Crystal record: Cd3Zn3S2Te4 (P3m1)

The starting structure is that of CdTe (P6_3mc), with 1/3 of the Te replaced by S and 1/2 of the Cd replaced by Zn in one ordered arrangement.

The geometry is from PBEsol (VASP, 450 eV cutoff) under symmetry constraints. Values from the hybrid HSE06 (VASP) and the machine-learned potential PET-OMat-S follow a separate relaxation.

Computing times, on virtual CPUs of a shared AMD EPYC server
Method | k-points | One run
PBEsol (VASP) | 7×7×1 | 2.9 min on 1 CPU
r2SCAN (VASP) | 7×7×1 | 3.4 min on 4 CPUs
SCAN+rVV10 (VASP) | 7×7×1 | 3.1 min on 12 CPUs
r2SCANh (VASP) | 4×4×1 | 2.6 min on 12 CPUs
HSE06 (VASP) | 4×4×1 | 3.2 min on 16 CPUs
PET-OMat-S | n/a | under 1 s on 1 CPU
One run is the wall time to compute the 12-atom cell from scratch, at fixed geometry with those k-points, plus any analysis of its bands, orbitals and charges, which differs between methods. Semilocal runs correct the energies, forces and stresses of HSE06 (VASP) for a coarse k-mesh, and a single run's time leaves them out.

Spin-orbit coupling is left out of the properties listed below, though the crystal holds Te. The formation energy's elemental references include the S8 molecule. The HSE06 k-mesh is coarse, which can put its gap about 0.1 eV off.

The crystal is trigonal, P3m1 (No. 156), with a = 4.267 Å, c = 21.223 Å. Its sites are S 1b (1/3, 2/3, 0.2987), 1a (0, 0, 0.7861); Zn 1b (1/3, 2/3, 0.5094), 1a (0, 0, 0.6766), 1b (1/3, 2/3, 0.8118); Cd 1a (0, 0, 0.9928), 1b (1/3, 2/3, 0.1807), 1a (0, 0, 0.3345); Te 1a (0, 0, 0.1234), 1a (0, 0, 0.4670), 1b (1/3, 2/3, 0.6331), 1b (1/3, 2/3, 0.9359).

At 0 K, PBEsol finds no imaginary vibration at the zone centre.

Band gap (eV): PBEsol gives 0.00, HSE06 gives 0.93
Formation energy (eV/atom): PBEsol gives −0.421, HSE06 gives −0.606, PET-OMat-S gives −0.485
Volume per atom (Å³): PBEsol gives 27.88, HSE06 gives 28.83, PET-OMat-S gives 29.53
Bulk modulus (GPa): PBEsol gives 50, PET-OMat-S gives 42
Shear modulus (GPa): PBEsol gives 17, PET-OMat-S gives 17
Debye temperature from elasticity (K): PBEsol gives 195, PET-OMat-S gives 195

It has no band gap in PBEsol.